Relaxed structures: SrZn2Ge2

Hydrostatic pressure was applied to SrZn2Ge2. The atoms and the lattice relaxed at each pressure.

SrZn2Ge2 (I4/mmm), unstable to distortion according to a learned potential, relaxed in r2SCAN (VASP):
{"group": "I4/mmm", "cell": {"a": 4.386, "c": 10.547}, "sites": [["Ge", "4e", 0, 0, 0.3796], ["Sr", "2a", 0, 0, 0], ["Zn", "4d", 0, 0.5, 0.25]]}

SrZn2Ge2 (I4/mmm), unstable to distortion according to a learned potential, relaxed in PBE (GPAW):
{"group": "I4/mmm", "cell": {"a": 4.433, "c": 10.68}, "sites": [["Ge", "4e", 0, 0, 0.3795], ["Sr", "2a", 0, 0, 0], ["Zn", "4d", 0, 0.5, 0.25]]}

SrZn2Ge2 (I4/mmm), unstable to distortion according to a learned potential, relaxed in BLYP (VASP):
{"group": "I4/mmm", "cell": {"a": 4.558, "c": 10.96}, "sites": [["Ge", "4e", 0, 0, 0.3796], ["Sr", "2a", 0, 0, 0], ["Zn", "4d", 0, 0.5, 0.25]]}

SrZn2Ge2 (I4/mmm), unstable to distortion according to a learned potential, relaxed in PBEsol (SIESTA):
{"group": "I4/mmm", "cell": {"a": 4.329, "c": 10.635}, "sites": [["Ge", "4e", 0, 0, 0.3805], ["Sr", "2a", 0, 0, 0], ["Zn", "4d", 0, 0.5, 0.25]]}

SrZn2Ge2 (I4/mmm), at 0.5 GPa, relaxed in r2SCAN (VASP):
{"group": "I4/mmm", "cell": {"a": 4.375, "c": 10.519}, "sites": [["Ge", "4e", 0, 0, 0.3797], ["Sr", "2a", 0, 0, 0], ["Zn", "4d", 0, 0.5, 0.25]]}

SrZn2Ge2 (I4/mmm), at 0.5 GPa, relaxed in BLYP (VASP):
{"group": "I4/mmm", "cell": {"a": 4.54, "c": 10.921}, "sites": [["Ge", "4e", 0, 0, 0.3796], ["Sr", "2a", 0, 0, 0], ["Zn", "4d", 0, 0.5, 0.25]]}

SrZn2Ge2 (I4/mmm), at 0.5 GPa, relaxed in PBEsol (SIESTA):
{"group": "I4/mmm", "cell": {"a": 4.317, "c": 10.611}, "sites": [["Ge", "4e", 0, 0, 0.3807], ["Sr", "2a", 0, 0, 0], ["Zn", "4d", 0, 0.5, 0.25]]}

SrZn2Ge2 (I4/mmm), at 1 GPa, relaxed in r2SCAN (VASP):
{"group": "I4/mmm", "cell": {"a": 4.364, "c": 10.493}, "sites": [["Ge", "4e", 0, 0, 0.3797], ["Sr", "2a", 0, 0, 0], ["Zn", "4d", 0, 0.5, 0.25]]}

SrZn2Ge2 (I4/mmm), at 1 GPa, relaxed in PBE (GPAW):
{"group": "I4/mmm", "cell": {"a": 4.406, "c": 10.625}, "sites": [["Ge", "4e", 0, 0, 0.3796], ["Sr", "2a", 0, 0, 0], ["Zn", "4d", 0, 0.5, 0.25]]}

SrZn2Ge2 (I4/mmm), at 1 GPa, relaxed in BLYP (VASP):
{"group": "I4/mmm", "cell": {"a": 4.524, "c": 10.885}, "sites": [["Ge", "4e", 0, 0, 0.3797], ["Sr", "2a", 0, 0, 0], ["Zn", "4d", 0, 0.5, 0.25]]}

SrZn2Ge2 (I4/mmm), at 1 GPa, relaxed in PBEsol (SIESTA):
{"group": "I4/mmm", "cell": {"a": 4.307, "c": 10.583}, "sites": [["Ge", "4e", 0, 0, 0.3806], ["Sr", "2a", 0, 0, 0], ["Zn", "4d", 0, 0.5, 0.25]]}

SrZn2Ge2 (I4/mmm), at 1.5 GPa, relaxed in r2SCAN (VASP):
{"group": "I4/mmm", "cell": {"a": 4.354, "c": 10.468}, "sites": [["Ge", "4e", 0, 0, 0.3798], ["Sr", "2a", 0, 0, 0], ["Zn", "4d", 0, 0.5, 0.25]]}

SrZn2Ge2 (I4/mmm), at 1.5 GPa, relaxed in PBE (GPAW):
{"group": "I4/mmm", "cell": {"a": 4.394, "c": 10.597}, "sites": [["Ge", "4e", 0, 0, 0.3796], ["Sr", "2a", 0, 0, 0], ["Zn", "4d", 0, 0.5, 0.25]]}

SrZn2Ge2 (I4/mmm), at 1.5 GPa, relaxed in BLYP (VASP):
{"group": "I4/mmm", "cell": {"a": 4.507, "c": 10.85}, "sites": [["Ge", "4e", 0, 0, 0.3797], ["Sr", "2a", 0, 0, 0], ["Zn", "4d", 0, 0.5, 0.25]]}

SrZn2Ge2 (I4/mmm), at 1.5 GPa, relaxed in PBEsol (SIESTA):
{"group": "I4/mmm", "cell": {"a": 4.298, "c": 10.551}, "sites": [["Ge", "4e", 0, 0, 0.3807], ["Sr", "2a", 0, 0, 0], ["Zn", "4d", 0, 0.5, 0.25]]}
